Relaxed structures: Sn3GeO4

Hydrostatic pressure was applied to Sn3GeO4. The atoms and the lattice relaxed at each pressure.

Sn3GeO4 (Cm), unstable to distortion according to a learned potential, relaxed in LDA (CP2K) (doubtful: the cell's symmetry or starting geometry may have kept it from a lower structure):
{"group": "Cm", "cell": {"a": 4.916, "b": 4.538, "c": 11.48, "beta": 91.36}, "sites": [["Ge", "2a", 0.0418, 0, 0.002], ["O", "2a", 0.019, 0, 0.683], ["O", "2a", 0.0483, 0.5, 0.554], ["O", "2a", 0.421, 0, 0.0428], ["O", "2a", 0.4843, 0.5, 0.1675], ["Sn", "2a", 0.0966, 0.5, 0.7408], ["Sn", "2a", 0.42, 0, 0.2269], ["Sn", "2a", 0.4691, 0.5, 0.4999]]}

Sn3GeO4 (Cm), at 2 GPa, relaxed in rev-vdW-DF2 (VASP):
{"group": "Cm", "cell": {"a": 4.873, "b": 4.643, "c": 11.401, "beta": 90.34}, "sites": [["Ge", "2a", 0.0221, 0, 0.0016], ["O", "2a", 0.0236, 0, 0.6846], ["O", "2a", 0.0475, 0.5, 0.5518], ["O", "2a", 0.4054, 0, 0.0439], ["O", "2a", 0.4314, 0.5, 0.168], ["Sn", "2a", 0.0002, 0.5, 0.2279], ["Sn", "2a", 0.0821, 0.5, 0.7419], ["Sn", "2a", 0.4878, 0.5, 0.4974]]}

Sn3GeO4 (Cm), at 2 GPa, relaxed in LDA (CP2K):
{"group": "Cm", "cell": {"a": 4.799, "b": 4.56, "c": 11.153, "beta": 90.6}, "sites": [["Ge", "2a", 0.0203, 0, 0.9996], ["O", "2a", 0.026, 0, 0.685], ["O", "2a", 0.0484, 0.5, 0.5526], ["O", "2a", 0.4015, 0, 0.0433], ["O", "2a", 0.4287, 0.5, 0.1666], ["Sn", "2a", 0.0014, 0.5, 0.2285], ["Sn", "2a", 0.0876, 0.5, 0.7443], ["Sn", "2a", 0.486, 0.5, 0.497]]}

Sn3GeO4 (Cm), at 4 GPa, relaxed in rev-vdW-DF2 (VASP):
{"group": "Cm", "cell": {"a": 4.799, "b": 4.612, "c": 11.18, "beta": 90.52}, "sites": [["Ge", "2a", 0.0218, 0, 0.9991], ["O", "2a", 0.0251, 0, 0.6854], ["O", "2a", 0.0413, 0.5, 0.5507], ["O", "2a", 0.4112, 0, 0.0424], ["O", "2a", 0.436, 0.5, 0.1689], ["Sn", "2a", 0.0743, 0.5, 0.7447], ["Sn", "2a", 0.4913, 0.5, 0.4948], ["Sn", "2a", 0.499, 0, 0.2309]]}

Sn3GeO4 (Cm), at 4 GPa, relaxed in LDA (CP2K):
{"group": "Cm", "cell": {"a": 4.744, "b": 4.531, "c": 10.966, "beta": 90.69}, "sites": [["Ge", "2a", 0.019, 0, 0.9976], ["O", "2a", 0.028, 0, 0.6856], ["O", "2a", 0.0453, 0.5, 0.5515], ["O", "2a", 0.4047, 0, 0.0422], ["O", "2a", 0.4308, 0.5, 0.1675], ["Sn", "2a", 0.0836, 0.5, 0.7466], ["Sn", "2a", 0.4891, 0.5, 0.4948], ["Sn", "2a", 0.4994, 0, 0.2312]]}

Sn3GeO4 (Cm), at 8 GPa, relaxed in rev-vdW-DF2 (VASP) (doubtful):
{"group": "Cm", "cell": {"a": 4.727, "b": 4.548, "c": 10.892, "beta": 91.79}, "sites": [["Ge", "2a", 0.0251, 0, 0.9958], ["O", "2a", 0.4231, 0, 0.0408], ["O", "2a", 0.4519, 0.5, 0.17], ["O", "2a", 0.4907, 0, 0.5501], ["O", "2a", 0.4992, 0.5, 0.6855], ["Sn", "2a", 0.0137, 0.5, 0.2349], ["Sn", "2a", 0.0388, 0, 0.4913], ["Sn", "2a", 0.0575, 0.5, 0.7485]]}

Sn3GeO4 (Cm), at 8 GPa, relaxed in LDA (CP2K):
{"group": "Cm", "cell": {"a": 4.683, "b": 4.476, "c": 10.713, "beta": 92.1}, "sites": [["Ge", "2a", 0.0234, 0, 0.9951], ["O", "2a", 0.4172, 0, 0.041], ["O", "2a", 0.448, 0.5, 0.1687], ["O", "2a", 0.4875, 0, 0.551], ["O", "2a", 0.4973, 0.5, 0.6851], ["Sn", "2a", 0.0177, 0.5, 0.235], ["Sn", "2a", 0.0438, 0, 0.4916], ["Sn", "2a", 0.0652, 0.5, 0.7495]]}
